Relaxed structures: Sc2ZnSnN4

In Sc2ZnSnN4, every Sc atom was replaced by Al or Y. Each began in the structure of Sc2ZnSnN4, and the atoms and the lattice relaxed within its symmetry.

Sc2ZnSnN4 (Pm), relaxed in PBEsol (VASP):
{"group": "Pm", "cell": {"a": 5.304, "b": 3.463, "c": 6.01, "beta": 90.06}, "sites": [["N", "1a", 0.1122, 0, 0.6635], ["N", "1a", 0.6127, 0, 0.0018], ["N", "1b", 0.1103, 0.5, 0.1684], ["N", "1b", 0.6123, 0.5, 0.4985], ["Sc", "1a", 0.5093, 0, 0.6586], ["Sc", "1b", 0.5139, 0.5, 0.1755], ["Sn", "1a", 0.0058, 0, 0.9913], ["Zn", "1b", 0.9965, 0.5, 0.509]]}

Sc2ZnSnN4 (Pm), relaxed in LDA (SIESTA):
{"group": "Pm", "cell": {"a": 5.247, "b": 3.453, "c": 5.971, "beta": 90.11}, "sites": [["N", "1a", 0.1121, 0, 0.6607], ["N", "1a", 0.6082, 0, 0.002], ["N", "1b", 0.1109, 0.5, 0.1712], ["N", "1b", 0.6112, 0.5, 0.4993], ["Sc", "1a", 0.5106, 0, 0.658], ["Sc", "1b", 0.5152, 0.5, 0.1762], ["Sn", "1a", 0.0069, 0, 0.9911], ["Zn", "1b", 0.9976, 0.5, 0.5082]]}

Al2ZnSnN4 (Pm), relaxed in LDA (SIESTA):
{"group": "Pm", "cell": {"a": 5.245, "b": 3.217, "c": 5.538, "beta": 90.01}, "sites": [["Al", "1a", 0.4951, 0, 0.6558], ["Al", "1b", 0.5016, 0.5, 0.1787], ["N", "1a", 0.1395, 0, 0.6558], ["N", "1a", 0.6004, 0, 0.0022], ["N", "1b", 0.1425, 0.5, 0.1745], ["N", "1b", 0.604, 0.5, 0.5021], ["Sn", "1a", 0.0009, 0, 0.9919], ["Zn", "1b", 0.9887, 0.5, 0.5057]]}

Y2ZnSnN4 (Pm), relaxed in PBEsol (VASP):
{"group": "Pm", "cell": {"a": 4.722, "b": 3.731, "c": 7.049, "beta": 90.82}, "sites": [["N", "1a", 0.0588, 0, 0.6839], ["N", "1a", 0.5727, 0, 0.9912], ["N", "1b", 0.07, 0.5, 0.123], ["N", "1b", 0.5944, 0.5, 0.4913], ["Sn", "1a", 0.0543, 0, 0.9806], ["Y", "1a", 0.5444, 0, 0.6577], ["Y", "1b", 0.5656, 0.5, 0.1753], ["Zn", "1b", 0.0126, 0.5, 0.5636]]}

Y2ZnSnN4 (Pm), relaxed in LDA (SIESTA):
{"group": "Pm", "cell": {"a": 4.717, "b": 3.713, "c": 6.944, "beta": 90.56}, "sites": [["N", "1a", 0.0595, 0, 0.6792], ["N", "1a", 0.5706, 0, 0.9923], ["N", "1b", 0.0674, 0.5, 0.1335], ["N", "1b", 0.5935, 0.5, 0.4926], ["Sn", "1a", 0.0546, 0, 0.9813], ["Y", "1a", 0.5462, 0, 0.6584], ["Y", "1b", 0.563, 0.5, 0.1767], ["Zn", "1b", 0.018, 0.5, 0.5527]]}

Al2ZnSnN4 (Pm), held on the lattice of Sc2ZnSnN4, relaxed in PBEsol (VASP):
{"group": "Pm", "cell": {"a": 5.305, "b": 3.463, "c": 6.01, "beta": 90.06}, "sites": [["Al", "1a", 0.4922, 0, 0.6495], ["Al", "1b", 0.5047, 0.5, 0.1798], ["N", "1a", 0.1319, 0, 0.6648], ["N", "1a", 0.6049, 0, 0.0073], ["N", "1b", 0.1385, 0.5, 0.1657], ["N", "1b", 0.596, 0.5, 0.498], ["Sn", "1a", 0.0095, 0, 0.9924], ["Zn", "1b", 0.995, 0.5, 0.5092]]}

Al2ZnSnN4 (Pm), held on the lattice of Sc2ZnSnN4, relaxed in r2SCAN (VASP):
{"group": "Pm", "cell": {"a": 5.344, "b": 3.475, "c": 6.04, "beta": 90.07}, "sites": [["Al", "1a", 0.4894, 0, 0.6474], ["Al", "1b", 0.5038, 0.5, 0.1797], ["N", "1a", 0.1332, 0, 0.6668], ["N", "1a", 0.607, 0, 0.0097], ["N", "1b", 0.1409, 0.5, 0.1631], ["N", "1b", 0.5939, 0.5, 0.4973], ["Sn", "1a", 0.0094, 0, 0.9929], ["Zn", "1b", 0.9952, 0.5, 0.5098]]}

Al2ZnSnN4 (Pm), held on the lattice of Sc2ZnSnN4, relaxed in LDA (SIESTA):
{"group": "Pm", "cell": {"a": 5.248, "b": 3.453, "c": 5.97, "beta": 90.1}, "sites": [["Al", "1a", 0.4942, 0, 0.6491], ["Al", "1b", 0.5058, 0.5, 0.1811], ["N", "1a", 0.1304, 0, 0.6617], ["N", "1a", 0.6015, 0, 0.007], ["N", "1b", 0.1373, 0.5, 0.1693], ["N", "1b", 0.5967, 0.5, 0.4987], ["Sn", "1a", 0.0104, 0, 0.992], ["Zn", "1b", 0.9965, 0.5, 0.5079]]}
